Relaxed structures: Ca2Al2O5

In Ca2Al2O5, one Al atom in 8 (4-fold site) was replaced by Be, Zr or Ta. All runs used one cell of 36 atoms, in which the atoms and the lattice relaxed.

Be substituting for Al (4-fold site) in Ca2Al2O5 (Ima2), 1 in 8, spin-polarized, relaxed in PBEsol:
36
Lattice="0 5.4263 5.1872 0 5.406 -5.1663 -7.1015 -2.703 2.5831" pbc="T T T"
O -2 5.056 -2.709
Ca -5.511 2.781 -2.559
Ca -1.591 2.781 -2.559
Al -0.044 5.405 -2.626
O -0.169 6.758 -1.318
O -3.551 0.768 -0.718
O -3.551 6.149 -0.643
O -5.11 3.042 -0.116
O -1.991 3.042 -0.116
O -1.999 8.436 -0.122
Ca -5.527 5.27 0.054
Ca -1.574 5.27 0.054
Al -3.551 2.289 0.165
Al -3.551 7.698 0.239
O -6.92 1.375 1.262
O -0.181 1.375 1.262
O -6.951 6.79 1.265
O -0.151 6.79 1.265
O -3.551 1.95 1.931
O -3.551 7.316 1.968
O -5.102 -0.35 2.457
Al -7.058 -0.001 2.54
O -5.066 5.164 2.496
O -2.035 5.164 2.496
Ca -5.516 2.913 2.572
Ca -1.586 2.913 2.572
Al -7.093 5.432 2.557
Al -0.009 5.432 2.557
Al -3.551 0.387 2.778
Be -3.551 5.867 2.808
O -6.933 1.352 3.849
O -6.959 6.765 3.86
O -0.143 6.765 3.86
O -5.103 3.03 5.045
Ca -5.503 5.288 5.105
Ca -1.598 5.288 5.105

Zr substituting for Al (4-fold site) in Ca2Al2O5 (Ima2), 1 in 8, spin-polarized, relaxed in PBEsol:
36
Lattice="0 5.3321 5.223 0 5.3668 -5.2589 -7.4208 -2.6834 2.6294" pbc="T T T"
O -2.1 5.069 -2.691
Al -0.096 5.35 -2.69
Ca -5.844 2.793 -2.619
Ca -1.577 2.793 -2.619
O -0.164 6.672 -1.405
O -3.71 6.034 -0.613
O -3.71 0.547 -0.414
O -2.1 8.352 -0.297
O -5.318 2.876 -0.144
O -2.103 2.876 -0.144
Ca -5.838 5.188 -0.071
Ca -1.583 5.188 -0.071
Al -0.087 8.03 -0.097
Al -3.71 7.701 0.046
Al -3.71 2.254 0.274
O -7.208 6.697 1.224
O -0.213 6.697 1.224
O -7.3 1.339 1.261
O -0.12 1.339 1.261
O -3.71 7.418 1.829
O -3.71 1.962 2.051
Ca -5.859 2.807 2.546
Ca -1.561 2.807 2.546
O -5.321 -0.298 2.568
Al -7.324 -0.016 2.569
O -5.604 5.151 2.605
O -1.817 5.151 2.605
Zr -3.71 5.652 2.78
Al -3.71 0.373 2.861
O -7.257 1.306 3.854
O -7.412 6.682 3.866
O -0.008 6.682 3.866
O -5.321 2.985 4.962
Al -7.333 2.664 5.161
Ca -5.901 5.252 5.175
Ca -1.519 5.252 5.175

Zr substituting for Al (4-fold site) in Ca2Al2O5 (Ima2), 1 in 8, spin-polarized, relaxed in r2SCAN:
36
Lattice="0 5.3283 5.2194 0 5.3626 -5.2549 -7.4694 -2.6813 2.6274" pbc="T T T"
O -2.121 5.074 -2.664
Al -0.147 5.344 -2.686
Ca -5.881 2.768 -2.603
Ca -1.588 2.768 -2.603
O -0.168 6.668 -1.407
O -3.735 6.03 -0.592
O -3.735 0.554 -0.44
O -2.13 8.34 -0.299
O -5.326 2.864 -0.142
O -2.143 2.864 -0.142
Ca -5.88 5.175 -0.061
Ca -1.59 5.175 -0.061
Al -0.092 8.029 -0.1
Al -3.735 7.695 0.06
Al -3.735 2.237 0.28
O -7.277 6.696 1.219
O -0.192 6.696 1.219
O -0.017 9.364 1.237
O -7.351 1.337 1.26
O -0.118 1.337 1.26
O -3.735 7.422 1.837
O -3.735 1.932 2.046
Ca -5.893 2.808 2.53
Ca -1.577 2.808 2.53
O -5.348 -0.289 2.591
Al -7.322 -0.018 2.569
O -5.658 5.185 2.592
O -1.811 5.185 2.592
Zr -3.735 5.617 2.746
Al -3.735 0.371 2.884
O -7.301 1.305 3.848
O -5.339 2.978 4.956
Al -7.377 2.666 5.155
Ca -5.937 5.262 5.153
Ca -1.532 5.262 5.153
O -7.453 4.001 6.492

Ta substituting for Al (4-fold site) in Ca2Al2O5 (Ima2), 1 in 8, relaxed in PBEsol:
36
Lattice="0 5.2971 5.246 0 5.356 -5.3073 -7.3644 -2.678 2.6537" pbc="T T T"
O -2.069 5.055 -2.778
Al -0.023 5.347 -2.71
Ca -5.755 2.785 -2.643
Ca -1.609 2.785 -2.643
O -0.112 6.67 -1.409
O -3.682 6.021 -0.786
O -3.682 0.344 -0.315
O -2.061 8.29 -0.307
O -5.31 2.877 -0.106
O -2.054 2.877 -0.106
Ca -5.775 5.219 -0.116
Ca -1.589 5.219 -0.116
Al -0.089 8.01 -0.098
Al -3.682 7.637 -0.049
Al -3.682 2.181 0.134
O -7.149 6.67 1.229
O -0.216 6.67 1.229
O -7.265 1.35 1.286
O -0.099 1.35 1.286
O -3.682 7.14 1.66
O -3.682 1.957 1.949
O -5.295 -0.302 2.529
Al -7.342 -0.009 2.597
Ca -5.784 2.804 2.558
Ca -1.581 2.804 2.558
O -5.495 5.218 2.723
O -1.869 5.218 2.723
Al -3.682 0.374 2.764
Ta -3.682 5.711 2.963
O -7.253 1.314 3.898
O -7.337 6.646 3.892
O -0.028 6.646 3.892
O -5.304 2.934 5
Al -7.276 2.654 5.209
Ca -5.892 5.203 5.261
Ca -1.473 5.203 5.261

Ta substituting for Al (4-fold site) in Ca2Al2O5 (Ima2), 1 in 8, relaxed in r2SCAN:
36
Lattice="0 5.2958 5.2546 0 5.3608 -5.3222 -7.3881 -2.6804 2.6611" pbc="T T T"
O -2.082 5.06 -2.764
Al -0.065 5.347 -2.719
Ca -5.778 2.768 -2.644
Ca -1.61 2.768 -2.644
O -0.108 6.672 -1.42
O -3.694 6.025 -0.78
O -3.694 0.371 -0.346
O -2.078 8.287 -0.317
O -5.299 2.854 -0.126
O -2.09 2.854 -0.126
Ca -5.793 5.208 -0.106
Ca -1.595 5.208 -0.106
Al -0.094 8.017 -0.105
Al -3.694 7.634 -0.047
Al -3.694 2.168 0.175
O -7.189 6.675 1.222
O -0.199 6.675 1.222
O -7.287 1.348 1.288
O -0.101 1.348 1.288
O -3.694 7.155 1.657
O -3.694 1.923 1.962
O -5.306 -0.301 2.559
Al -7.323 -0.014 2.604
Ca -5.796 2.817 2.56
Ca -1.592 2.817 2.56
O -5.534 5.259 2.721
O -1.854 5.259 2.721
Al -3.694 0.364 2.797
Ta -3.694 5.692 2.932
O -7.28 1.311 3.903
O -7.386 6.651 3.897
O -0.003 6.651 3.897
O -5.31 2.927 5.005
Al -7.294 2.657 5.217
Ca -5.906 5.216 5.252
Ca -1.482 5.216 5.252
